Crystal record: Au12Zn3Sn (P4/mmm)

Au12Zn3Sn was modelled from Ag12Zn3Sn (P4/mmm) by replacing Ag by Au.

Method
The geometry is from PBEsol (Quantum ESPRESSO, 60 Ry cutoff) under symmetry constraints. Values from the machine-learned potential PET-OMAD-S follow a separate relaxation.

Computing times, on virtual CPUs of a shared Intel Xeon server
Method | k-points | One run
PBEsol (Quantum ESPRESSO) | 7×7×2 | 6.1 min on 16 CPUs
r2SCAN (VASP) | 7×7×2 | not given
OFR2 (VASP) | 7×7×2 | not given
PET-OMAD-S | n/a | under 1 s on 1 CPU
One run is the wall time to compute the 16-atom cell from scratch, at fixed geometry with those k-points, plus any analysis of its bands, orbitals and charges, which differs between methods.

A machine-learned potential finds that this structure, once disturbed, distorts and gains at least 10 meV per atom. The density of states is a broadened average over interpolated bands, and can be 20% or more from the value at the Fermi level itself.

Structure
data_Au12Zn3Sn
_symmetry_space_group_name_H-M 'P4/mmm'
_symmetry_Int_Tables_number 123
_cell_length_a 4.053
_cell_length_b 4.053
_cell_length_c 16.353
_cell_angle_alpha 90
_cell_angle_beta 90
_cell_angle_gamma 90
loop_
_atom_site_label
_atom_site_fract_x
_atom_site_fract_y
_atom_site_fract_z
Zn1 0.5 0.5 0
Zn2 0.5 0.5 0.2436
Au1 0 0 0
Au2 0 0 0.5
Au3 0 0 0.2414
Au4 0 0.5 0.1208
Au5 0 0.5 0.3632
Sn1 0.5 0.5 0.5

Properties
Method | Formation energy (eV/atom) | Volume per atom (Å³) | Density of states within 0.4 eV of E_F (states/eV per atom)
PBEsol | −0.103 | 16.79 | 0.34
PET-OMAD-S | −0.113 | 16.74 | n/a

It has no band gap in PBEsol.

Stability
At 0 K, PET-OMAD-S finds almost no stiffness against one strain.